Relaxed structures: NaBeP

In NaBeP, every Na atom was replaced by Li, K or Cs. Each began in the structure of NaBeP, and the atoms and the lattice relaxed within its symmetry.

NaBeP (P-6m2), relaxed in LDA (ABINIT):
{"group": "P-6m2", "cell": {"a": 3.618, "c": 4.361}, "sites": [["Be", "1b", 0, 0, 0.5], ["Na", "1e", "2/3", "1/3", 0], ["P", "1d", "1/3", "2/3", 0.5]]}

NaBeP (P-6m2), relaxed in MS2 (GPAW):
{"group": "P-6m2", "cell": {"a": 3.662, "c": 4.45}, "sites": [["Be", "1b", 0, 0, 0.5], ["Na", "1e", "2/3", "1/3", 0], ["P", "1d", "1/3", "2/3", 0.5]]}

LiBeP (P-6m2), relaxed in PBEsol (Quantum ESPRESSO):
{"group": "P-6m2", "cell": {"a": 3.59, "c": 3.868}, "sites": [["Be", "1b", 0, 0, 0.5], ["Li", "1e", "2/3", "1/3", 0], ["P", "1d", "1/3", "2/3", 0.5]]}

LiBeP (P-6m2), relaxed in MS2 (GPAW):
{"group": "P-6m2", "cell": {"a": 3.596, "c": 3.959}, "sites": [["Be", "1b", 0, 0, 0.5], ["Li", "1e", "2/3", "1/3", 0], ["P", "1d", "1/3", "2/3", 0.5]]}

KBeP (P-6m2), relaxed in PBEsol (Quantum ESPRESSO):
{"group": "P-6m2", "cell": {"a": 3.715, "c": 5.082}, "sites": [["Be", "1b", 0, 0, 0.5], ["K", "1e", "2/3", "1/3", 0], ["P", "1d", "1/3", "2/3", 0.5]]}

KBeP (P-6m2), relaxed in MS2 (GPAW):
{"group": "P-6m2", "cell": {"a": 3.729, "c": 5.126}, "sites": [["Be", "1b", 0, 0, 0.5], ["K", "1e", "2/3", "1/3", 0], ["P", "1d", "1/3", "2/3", 0.5]]}

CsBeP (P-6m2), relaxed in PBEsol (Quantum ESPRESSO):
{"group": "P-6m2", "cell": {"a": 3.753, "c": 5.74}, "sites": [["Be", "1b", 0, 0, 0.5], ["Cs", "1e", "2/3", "1/3", 0], ["P", "1d", "1/3", "2/3", 0.5]]}

CsBeP (P-6m2), relaxed in LDA (ABINIT):
{"group": "P-6m2", "cell": {"a": 3.71, "c": 5.683}, "sites": [["Be", "1b", 0, 0, 0.5], ["Cs", "1e", "2/3", "1/3", 0], ["P", "1d", "1/3", "2/3", 0.5]]}

CsBeP (P-6m2), relaxed in MS2 (GPAW):
{"group": "P-6m2", "cell": {"a": 3.778, "c": 5.834}, "sites": [["Be", "1b", 0, 0, 0.5], ["Cs", "1e", "2/3", "1/3", 0], ["P", "1d", "1/3", "2/3", 0.5]]}
